Computed properties of LiInTe2 (I4/mcm)

LiInTe2 was modelled from NaInTe2 (I4/mcm) by replacing Na by Li.

Method
We optimised the atoms and lattice with plane-wave PBEsol in VASP, keeping the symmetry. We then ran r2SCAN (GPAW) on the result. For comparison we relaxed it with the machine-learned potential PET-MAD-S 1.6.

Computing times, on virtual CPUs of a shared server
Method | k-points | One run
PBEsol (VASP) | 5×5×5 | not given
r2SCAN (GPAW) | 5×5×5 | 2.5 min on 4 CPUs
PET-MAD-S 1.6 | n/a | under 1 s on 1 CPU
One run is the wall time to compute the 8-atom cell from scratch, at fixed geometry with those k-points, plus any analysis of its bands, orbitals and charges, which differs between methods.

A machine-learned potential finds that this structure, once disturbed, distorts and gains at least 75 meV per atom. Spin-orbit coupling is left out of the properties listed below, though the crystal holds Te. In PBEsol, the valence edge lies off the points of symmetry and was only roughly located, which at times puts the hole mass 10% or more off.

Properties
Property | Method and value
Band gap (eV) | PBEsol gives 0.35, r2SCAN gives 0.70
Formation energy (eV/atom) | PBEsol gives −0.483, PET-MAD-S 1.6 gives −0.635
Volume per atom (Å³) | PBEsol gives 28.05, PET-MAD-S 1.6 gives 29.62
Harmonic-mean electron mass (m_e) | PBEsol gives 0.200
Harmonic-mean hole mass (m_e) | PBEsol gives 0.41

In PBEsol the gap is indirect; the valence edge is mainly Te p; the conduction edge is mainly In s and Te p.

Experiment
A sample of this composition has been made, with a cell that fits I-42d (quoted by Reshak et al., 2016).

Stability
At 0 K, PBEsol finds it unstable, with imaginary vibration at the zone centre (down to 115i cm⁻¹).

Structure
data_LiInTe2
_symmetry_space_group_name_H-M 'I4/mcm'
_symmetry_Int_Tables_number 140
_cell_length_a 7.992
_cell_length_b 7.992
_cell_length_c 7.027
_cell_angle_alpha 90
_cell_angle_beta 90
_cell_angle_gamma 90
loop_
_atom_site_label
_atom_site_fract_x
_atom_site_fract_y
_atom_site_fract_z
Li1 0 0 0.25
In1 0 0.5 0.25
Te1 0.1949 0.3051 0

In has 4 Te at 2.82 Å.